Crystal record: C4H24Cl2N8NiO8Te4 (P-1)

C4H24Cl2N8NiO8Te4 was derived from C4H24Cl2N8NiO8S4 (P-1) by replacing S by Te.

Method
Our DFT code relaxed the cell in rVV10, with our DFT code's soft PAW datasets, plane waves to 420 eV, Gaussian smearing of 0.02 eV.

Computing times, on virtual CPUs of a shared AMD EPYC server
Method | k-points | One run
rVV10 (our DFT code) | 3×3×3 | 1.8 min on 2 CPUs
r2SCAN+rVV10 (VASP) | 3×3×3 | not given
MGGAC (VASP) | 3×3×3 | not given
revPBE0 (our DFT code) | 2×2×2 | 1.8 min on 6 CPUs
HSE06 (VASP) | 2×2×2 | not given
PBEsol+DMFT (w2dynamics) | 6×4×4 | not given
One run is the wall time to compute the 51-atom cell from scratch, at fixed geometry with those k-points, plus any analysis of its bands, orbitals and charges, which differs between methods. Semilocal runs correct the energies, forces and stresses of HSE06 (VASP) for a coarse k-mesh, and a single run's time leaves them out. DMFT's k-points and times are for primitive cells, which can have fewer atoms, and one run covers its bands and all the iterations of its loop.

An atom moved by 1.9 Å as the cell relaxed, so its bonds may not be those that it was built with. The cell's proportions changed by 38% as it relaxed. The formation energy's elemental references include diamond-cubic C. The spins were started parallel, and another order may lie lower.

Properties
Formation energy (eV/atom): rVV10 gives −0.239
Spin moment per atom (μB): rVV10 gives 0.03
Volume per atom (Å³): rVV10 gives 10.98
Bulk modulus (GPa): rVV10 gives 17

It has no band gap in rVV10. Dynamical mean-field theory (PBEsol+DMFT in w2dynamics; U = 8.9 eV and J = 0.93 eV on Ni d; a static U of 4 eV on Cl p and 6 eV on N p and 8 eV on O p and 2 eV on Te p) describes the paramagnet at 600 K. Such results depend on U and J, and some true Mott insulators stay metals. The paramagnet is a metal whose carriers scatter off the localised d electrons of Ni, so no mass enhancement is given. It has unscreened d moments of up to 1.4 μB.

Stability
At 0 K, rVV10 finds it unstable, with imaginary vibration at the zone centre (down to 215i cm⁻¹).

Structure
The crystal is triclinic (P-1). Its primitive cell in extended XYZ format, in Å:
51
Lattice="8.8093 -0.9869 0.0333 2.9638 7.1799 0.7642 1.8819 2.1264 8.7046" pbc="T T T"
H 7.393 4.632 3.42
H 6.262 3.688 6.082
H 7.216 2.89 3.985
H 6.439 5.429 5.517
H 8.806 3.524 3.291
H 4.849 4.796 6.211
H 11.091 4.004 8.792
H 2.564 4.315 0.71
H 7.964 0.302 2.01
H 5.691 8.018 7.492
H 0.834 1.152 1.951
H 12.821 7.167 7.551
H 9.399 5.945 5.146
H 4.256 2.374 4.356
H 10.215 5.081 6.547
H 3.44 3.239 2.956
H 11.105 6.363 5.613
H 2.55 1.957 3.889
H 8.466 2.157 6.46
H 5.189 6.163 3.042
H 8.479 2.44 8.584
H 5.176 5.88 0.918
H 9.326 5.814 0.927
H 4.329 2.505 8.575
C 7.712 3.589 3.299
C 5.943 4.73 6.203
C 10.132 6 5.961
C 3.523 2.319 3.541
N 8.912 1.837 1.079
N 4.744 6.482 8.423
N 8.807 0.436 1.426
N 4.848 7.883 8.076
N 8.394 1.251 6.946
N 5.261 7.068 2.556
N 8.731 1.477 8.298
N 4.924 6.843 1.204
O 5.345 3.883 1.286
O 8.31 4.437 8.216
O 9.897 6.592 9.138
O 3.758 1.728 0.364
O 7.389 7.044 7.41
O 6.266 1.276 2.092
O 6.076 1.774 5.266
O 7.579 6.545 4.236
Te 7.148 2.96 1.332
Te 6.507 5.36 8.17
Te 9.356 7.561 7.221
Te 4.299 0.758 2.281
Cl 11.106 4.713 2.614
Cl 2.549 3.606 6.888
Ni 0 0 0